Relaxed structures: YH3O3

In YH3O3, every Y atom was replaced by Sc, In or Lu. Each began in the structure of YH3O3, and the atoms and the lattice relaxed within its symmetry.

ScH3O3 (P63/m), relaxed in PBE (SIESTA):
{"group": "P6_3/m", "cell": {"a": 6.624, "c": 3.064}, "sites": [["H", "6h", 0.1203, 0.3111, 0.25], ["O", "6h", 0.1244, 0.7089, 0.25], ["Sc", "2d", "1/3", "2/3", 0.75]]}

InH3O3 (P63/m), unstable to distortion according to a learned potential, relaxed in PBEsol (VASP):
{"group": "P6_3/m", "cell": {"a": 6.931, "c": 3.066}, "sites": [["H", "6h", 0.1082, 0.3203, 0.25], ["In", "2d", "1/3", "2/3", 0.75], ["O", "6h", 0.1412, 0.7277, 0.25]]}

InH3O3 (P63/m), unstable to distortion according to a learned potential, relaxed in PBE (SIESTA):
{"group": "P6_3/m", "cell": {"a": 7.062, "c": 3.131}, "sites": [["H", "6h", 0.116, 0.3225, 0.25], ["In", "2d", "1/3", "2/3", 0.75], ["O", "6h", 0.1377, 0.7224, 0.25]]}

ScH3O3 (P63), held on the lattice of YH3O3, relaxed in PBEsol (VASP):
{"group": "P6_3", "cell": {"a": 6.192, "c": 3.501}, "sites": [["H", "6c", 0.1495, 0.8482, 0.3813], ["O", "6c", 0.0788, 0.6823, 0.2596], ["Sc", "2b", "1/3", "2/3", 0.8666]]}

ScH3O3 (P63), held on the lattice of YH3O3, relaxed in PBE (SIESTA):
{"group": "P6_3", "cell": {"a": 6.331, "c": 3.534}, "sites": [["H", "6c", 0.1514, 0.3048, 0.3735], ["O", "6c", 0.0844, 0.6832, 0.2631], ["Sc", "2b", "1/3", "2/3", 0.8795]]}
